Relaxed structures: CsRbNa2Ti2O6

In CsRbNa2Ti2O6, a fraction x of the Ti atoms was replaced by Zr. Every composition used one cell of 12 atoms with 2 of these sites, and the atoms and the lattice relaxed.

CsRbNa2Ti2O6 (Amm2), relaxed in PBE0-1/3+SOC:
{"group": "Amm2", "cell": {"a": 5.555, "b": 5.941, "c": 11.124}, "sites": [["Cs", "2a", 0, 0, 0.7682], ["Na", "2a", 0, 0, 0.0749], ["Na", "2b", 0.5, 0, 0.9259], ["O", "2a", 0, 0, 0.2936], ["O", "2b", 0.5, 0, 0.7055], ["O", "8f", 0.2502, 0.211, 0.4998], ["Rb", "2b", 0.5, 0, 0.2333], ["Ti", "2a", 0, 0, 0.4498], ["Ti", "2b", 0.5, 0, 0.5496]]}

CsRbNa2ZrTiO6 (Amm2), relaxed in PBEsol:
{"group": "Amm2", "cell": {"a": 5.713, "b": 5.985, "c": 11.352}, "sites": [["Cs", "2a", 0, 0, 0.7725], ["Na", "2a", 0, 0, 0.0726], ["Na", "2b", 0.5, 0, 0.9245], ["O", "2a", 0, 0, 0.2909], ["O", "2b", 0.5, 0, 0.7204], ["O", "8f", 0.2409, 0.2167, 0.494], ["Rb", "2b", 0.5, 0, 0.2458], ["Ti", "2a", 0, 0, 0.4454], ["Zr", "2b", 0.5, 0, 0.552]]}

CsRbNa2ZrTiO6 (Amm2), relaxed in PBE0-1/3+SOC:
{"group": "Amm2", "cell": {"a": 5.716, "b": 6.004, "c": 11.416}, "sites": [["Cs", "2a", 0, 0, 0.773], ["Na", "2a", 0, 0, 0.0706], ["Na", "2b", 0.5, 0, 0.9236], ["O", "2a", 0, 0, 0.2942], ["O", "2b", 0.5, 0, 0.7184], ["O", "8f", 0.2406, 0.2146, 0.4946], ["Rb", "2b", 0.5, 0, 0.2439], ["Ti", "2a", 0, 0, 0.4462], ["Zr", "2b", 0.5, 0, 0.5519]]}

CsRbNa2ZrTiO6 (Amm2), relaxed in HSE06:
{"group": "Amm2", "cell": {"a": 5.731, "b": 6.023, "c": 11.468}, "sites": [["Cs", "2a", 0, 0, 0.7726], ["Na", "2a", 0, 0, 0.0704], ["Na", "2b", 0.5, 0, 0.9236], ["O", "2a", 0, 0, 0.2944], ["O", "2b", 0.5, 0, 0.7181], ["O", "8f", 0.2408, 0.2147, 0.4946], ["Rb", "2b", 0.5, 0, 0.2441], ["Ti", "2a", 0, 0, 0.4463], ["Zr", "2b", 0.5, 0, 0.5519]]}

CsRbNa2Zr2O6 (Amm2), relaxed in PBEsol:
{"group": "Amm2", "cell": {"a": 5.866, "b": 6.057, "c": 11.501}, "sites": [["Cs", "2a", 0, 0, 0.7665], ["Na", "2a", 0, 0, 0.074], ["Na", "2b", 0.5, 0, 0.9261], ["O", "2a", 0, 0, 0.278], ["O", "2b", 0.5, 0, 0.7219], ["O", "8f", 0.2501, 0.2208, 0.5001], ["Rb", "2b", 0.5, 0, 0.2333], ["Zr", "2a", 0, 0, 0.4443], ["Zr", "2b", 0.5, 0, 0.5557]]}

CsRbNa2Zr2O6 (Amm2), relaxed in PBE0-1/3+SOC:
{"group": "Amm2", "cell": {"a": 5.876, "b": 6.083, "c": 11.538}, "sites": [["Cs", "2a", 0, 0, 0.768], ["Na", "2a", 0, 0, 0.0745], ["Na", "2b", 0.5, 0, 0.9258], ["O", "2a", 0, 0, 0.2798], ["O", "2b", 0.5, 0, 0.72], ["O", "8f", 0.2501, 0.2186, 0.5001], ["Rb", "2b", 0.5, 0, 0.2316], ["Zr", "2a", 0, 0, 0.4446], ["Zr", "2b", 0.5, 0, 0.5554]]}

CsRbNa2Zr2O6 (Amm2), relaxed in HSE06:
{"group": "Amm2", "cell": {"a": 5.889, "b": 6.102, "c": 11.588}, "sites": [["Cs", "2a", 0, 0, 0.7677], ["Na", "2a", 0, 0, 0.0745], ["Na", "2b", 0.5, 0, 0.9258], ["O", "2a", 0, 0, 0.2802], ["O", "2b", 0.5, 0, 0.7196], ["O", "8f", 0.2501, 0.2186, 0.5001], ["Rb", "2b", 0.5, 0, 0.232], ["Zr", "2a", 0, 0, 0.4447], ["Zr", "2b", 0.5, 0, 0.5553]]}
